Trigonal Ag2Ni from first principles

Ag2Ni was built from Pt2Ni (P-3m1) by replacing Pt by Ag.

r2SCAN: meta-GGA DFT (VASP), gave the structure
HSE06: hybrid DFT (our DFT code), at the r2SCAN geometry
PBEsol: plane-wave DFT (VASP), relaxed for itself
PET-OMat-S: machine-learned potential, relaxed for itself

Computing times, on virtual CPUs of a shared Intel Xeon server
Method | k-points | One run
r2SCAN (VASP) | 16×16×6 | not given
PBEsol (VASP) | 16×16×6 | not given
r2SCAN+SOC (VASP) | 16×16×6 | not given
r2SCAN+rVV10 (our DFT code) | 16×16×6 | 36 s on 1 CPU
HSE06 (our DFT code) | 13×13×5 | 49 s on 4 CPUs
RPA@PBEsol (VASP) | n/a | not given
PET-OMat-S | n/a | under 1 s on 1 CPU
One run is the wall time to compute the 3-atom cell from scratch, at fixed geometry with those k-points, plus any analysis of its bands, orbitals and charges, which differs between methods. The RPA's time for a cell covers about twenty starts of its program, on the primitive cell and several k-meshes, which count as one run.

The properties listed below are for a state with no moment on Ni. Optical values are for the mean permittivity over polarisations, from direct transitions, broadened by 0.1 eV or more, and lack excitons, local fields and phonons. They have a k-mesh of their own (34×34×12), which can leave them a few per cent off. Free electrons have Gaussian fillings of 0.2 eV here, and an assumed damping of 0.1 eV. In tests on known metals, the reflectance of orange or red light was typically 5 points off, but up to 30 in coloured ones such as copper and gold. In tests on known crystals, the index and extinction at 193 nm were typically 0.1 off, and at times 0.6. The Fermi velocity is from interpolated bands, which at times puts it 10 to 20% too low. HSE06 tends to make a metal's bands too wide and its moments too large, so a GGA is often nearer to measurement. The density of states is a broadened average over interpolated bands, and can be 20% or more from the value at the Fermi level itself.

The crystal is trigonal, P-3m1 (No. 164), with a = 2.783 Å, c = 6.715 Å. Its sites are Ni 1a (0, 0, 0); Ag 2d (1/3, 2/3, 0.317).

Property | r2SCAN | HSE06 | PBEsol | PET-OMat-S
Formation energy (eV/atom) | 0.235 | n/a | 0.192 | 0.194
Volume per atom (Å³) | 15.01 | n/a | 14.56 | 15.39
Reflectance at 589 nm (%) | 61.6 | n/a | 62.3 | n/a
Refractive index at 589 nm | 2.46 | n/a | 2.34 | n/a
Extinction coefficient at 193 nm | 1.47 | n/a | 1.52 | n/a
Bulk modulus (GPa) | n/a | n/a | 144 | 113
Density of states at E_F (states/eV per atom) | 0.66 | 0.44 | 0.69 | n/a
Shear modulus (GPa) | n/a | n/a | 47 | 37
Debye temperature from elasticity (K) | n/a | n/a | 292 | 259
Highest phonon at Γ (cm⁻¹) | n/a | n/a | 229 | 214
Mean Fermi velocity (10⁵ m/s) | 4.6 | 6.7 | 4.4 | n/a

It has no band gap in r2SCAN, and the states at the Fermi level are mainly Ni d. It has none in HSE06 either. Local-orbital vdW-DF2 in the program SIESTA disagrees on the volume per atom, giving 17.29 Å³.

At 0 K, PBEsol finds no imaginary vibration at the zone centre. In r2SCAN it is unstable against its elements. The RPA's numerical error is about 5 meV per atom in a crystal with a clear gap and 15 in one without (40 in a magnetic metal), or at times three times that, so it doesn't resolve smaller differences. Its formation energies count from magnetic elements whose own energies can be 0.1 to 0.2 eV per atom off. In RPA@PBEsol (VASP), at the r2SCAN geometry and so with some strain energy, this crystal's formation energy from the elements is 0.224 eV/atom.